Computed properties of GaB4NP4 (R3m)

The starting structure is that of BP (F-43m), with 1/5 of the P replaced by N and 1/5 of the B replaced by Ga in one ordered arrangement.

Method
Structure relaxed by r2SCAN in our DFT code. Also run on that structure: RPA@r2SCAN (VASP). Relaxed separately: PBEsol (VASP).

Computing times, on virtual CPUs of a shared AMD EPYC server
Method | k-points | One run
r2SCAN (our DFT code) | 10×10×10 | 98 s on 1 CPU
r2SCAN (VASP) | 10×10×10 | not given
PBEsol (VASP) | 10×10×10 | not given
MS2 (VASP) | 10×10×10 | not given
SCAN+rVV10 (VASP) | 10×10×10 | not given
HISS (our DFT code) | 10×10×10 | 61 s on 12 CPUs
HSE06 (our DFT code) | 10×10×10 | 76 s on 12 CPUs
RPA@r2SCAN (VASP) | n/a | not given
One run is the wall time to compute the 10-atom cell from scratch, at fixed geometry with those k-points, plus any analysis of its bands, orbitals and charges, which differs between methods. The RPA's time for a cell covers about twenty starts of its program, on the primitive cell and several k-meshes, which count as one run.

A machine-learned potential finds that this structure, once disturbed, distorts and gains at least 138 meV per atom. The formation energy's elemental references include orthorhombic P. The RPA's numerical error is about 5 meV per atom in a crystal with a clear gap and 15 in one without, or at times three times that, so it doesn't resolve smaller differences. The density of states is a broadened average over interpolated bands, and can be 20% or more from the value at the Fermi level itself.

Properties
Method | Formation energy (eV/atom) | Volume per atom (Å³) | Density of states at E_F (states/eV per atom)
r2SCAN | −0.117 | 11.99 | 0.11
PBEsol | −0.112 | 11.64 | 0.17
RPA@r2SCAN | −0.134 | n/a | n/a

It has no band gap in r2SCAN. It has none in HISS or HSE06 either. PBEsol+SOC in our DFT code has no result, as its relaxation didn't settle in 14 steps.

Stability
At 0 K, the machine-learned potential MACE-MPA-0 finds no imaginary vibration in a supercell of 40 atoms.

Structure
{"space_group": "R3m (No. 160, hexagonal axes)", "abc_angstrom": [3.21, 3.21, 40.314], "angles": [90, 90, 120], "sites": [["B", "3a", 0, 0, 0.5908], ["B", "3a", 0, 0, 0.1914], ["B", "3a", 0, 0, 0.8066], ["B", "3a", 0, 0, 0.4093], ["N", "3a", 0, 0, 0.1525], ["P", "3a", 0, 0, 0.9402], ["P", "3a", 0, 0, 0.5421], ["P", "3a", 0, 0, 0.7586], ["P", "3a", 0, 0, 0.3608], ["Ga", "3a", 0, 0, 0.9977]]}